Cd6NiPtAu4 (I4/mmm)

This crystal was modelled from Mg3PtAu2 (P4/mmm) by replacing Mg by Cd, then replacing 50% of the Pt by Ni in an ordered pattern.

VASP relaxed the cell in r2SCAN, with PBE PAW potentials (Ni, Cd, Pt, Au), a 450 eV cutoff, Gaussian smearing of 0.1 eV. A copy was also relaxed with PBEsol (VASP) and the machine-learned potential PET-OMat-S.

Computing times, on virtual CPUs of a shared Intel Xeon server
Method | k-points | One run
r2SCAN (VASP) | 7×7×7 | 3.3 min on 6 CPUs
PBEsol (VASP) | 7×7×7 | 2.8 min on 2 CPUs
MS0 (VASP) | 7×7×7 | 5.4 min on 4 CPUs
SCAN (VASP) | 7×7×7 | 11 min on 4 CPUs
PET-OMat-S | n/a | under 1 s on 1 CPU
One run is the wall time to compute the 12-atom cell from scratch, at fixed geometry with those k-points, plus any analysis of its bands, orbitals and charges, which differs between methods.

The properties listed below are for a state with no moment on Ni. The density of states is a broadened average over interpolated bands, and can be 20% or more from the value at the Fermi level itself.

The crystal is tetragonal (I4/mmm). Its primitive cell in POSCAR format:
Cd6NiPtAu4
1.0
-3.0271 3.0271 0
-3.0271 -3.0271 0
3.0271 0 11.7421
Cd Ni Pt Au
6 1 1 4
Direct
0 0 0
0.5 0.5 0
0.174 0.174 0.348
0.674 0.674 0.348
0.326 0.326 0.652
0.826 0.826 0.652
0.25 0.75 0.5
0.75 0.25 0.5
0.0875 0.5875 0.175
0.5851 0.0852 0.1703
0.4125 0.9125 0.825
0.9148 0.4148 0.8297

Formation energy (eV/atom): r2SCAN gives −0.175, PBEsol gives −0.153, PET-OMat-S gives −0.158
Volume per atom (Å³): r2SCAN gives 17.93, PBEsol gives 17.41, PET-OMat-S gives 18.44
Bulk modulus (GPa): PET-OMat-S gives 99
Density of states within 0.4 eV of E_F (states/eV per atom): r2SCAN gives 0.34, PBEsol gives 0.35

It has no band gap in r2SCAN.

At 0 K, PET-OMat-S finds it unstable, with imaginary vibration in a supercell of 48 atoms (down to 27i cm⁻¹).